Relaxed structures: In2Ge2O7

In In2Ge2O7 at 6 GPa, every Ge atom was replaced by Si, Sn or Hf. Each began in the structure of In2Ge2O7, and the atoms and the lattice relaxed at 6 GPa within its symmetry.

In2Ge2O7 (C2/m), at 6 GPa, relaxed in PBEsol (VASP):
{"group": "C2/m", "cell": {"a": 6.607, "b": 8.654, "c": 4.898, "beta": 101.26}, "sites": [["Ge", "4i", 0.2402, 0, 0.4116], ["In", "4g", 0, 0.303, 0], ["O", "2c", 0, 0, 0.5], ["O", "4i", 0.0861, 0.5, 0.2694], ["O", "8j", 0.2442, 0.1707, 0.2198]]}

In2Ge2O7 (C2/m), at 6 GPa, relaxed in rSCAN (VASP):
{"group": "C2/m", "cell": {"a": 6.627, "b": 8.675, "c": 4.916, "beta": 101.51}, "sites": [["Ge", "4i", 0.2402, 0, 0.4109], ["In", "4g", 0, 0.3036, 0], ["O", "2c", 0, 0, 0.5], ["O", "4i", 0.0858, 0.5, 0.269], ["O", "8j", 0.2435, 0.1704, 0.2177]]}

In2Si2O7 (C2/m), at 6 GPa, relaxed in PBEsol (VASP):
{"group": "C2/m", "cell": {"a": 6.574, "b": 8.512, "c": 4.678, "beta": 102.12}, "sites": [["In", "4g", 0, 0.305, 0], ["O", "2c", 0, 0, 0.5], ["O", "4i", 0.1064, 0.5, 0.2792], ["O", "8j", 0.2388, 0.1592, 0.2227], ["Si", "4i", 0.2247, 0, 0.4131]]}

In2Si2O7 (C2/m), at 6 GPa, relaxed in rSCAN (VASP):
{"group": "C2/m", "cell": {"a": 6.587, "b": 8.506, "c": 4.658, "beta": 102.4}, "sites": [["In", "4g", 0, 0.3059, 0], ["O", "2c", 0, 0, 0.5], ["O", "4i", 0.1093, 0.5, 0.2805], ["O", "8j", 0.2373, 0.1576, 0.2218], ["Si", "4i", 0.2223, 0, 0.4127]]}

In2Sn2O7 (C2/m), at 6 GPa, relaxed in PBEsol (VASP):
{"group": "C2/m", "cell": {"a": 6.731, "b": 8.653, "c": 5.277, "beta": 97.42}, "sites": [["In", "4g", 0, 0.2944, 0], ["O", "2c", 0, 0, 0.5], ["O", "4i", 0.0557, 0.5, 0.2558], ["O", "8j", 0.2478, 0.1965, 0.224], ["Sn", "4i", 0.235, 0.5, 0.5869]]}

In2Sn2O7 (C2/m), at 6 GPa, relaxed in rSCAN (VASP):
{"group": "C2/m", "cell": {"a": 6.688, "b": 8.731, "c": 5.279, "beta": 97.82}, "sites": [["In", "4g", 0, 0.2968, 0], ["O", "2c", 0, 0, 0.5], ["O", "4i", 0.0565, 0.5, 0.2583], ["O", "8j", 0.2456, 0.1926, 0.2207], ["Sn", "4i", 0.2365, 0.5, 0.5894]]}

In2Hf2O7 (C2/m), at 6 GPa, relaxed in PBEsol (VASP):
{"group": "C2/m", "cell": {"a": 7.222, "b": 7.016, "c": 5.199, "beta": 90.03}, "sites": [["Hf", "4i", 0.2262, 0.5, 0.5], ["In", "4g", 0, 0.2646, 0], ["O", "2c", 0, 0, 0.5], ["O", "4i", 0.0001, 0.5, 0.7403], ["O", "8j", 0.2499, 0.2499, 0.2499]]}
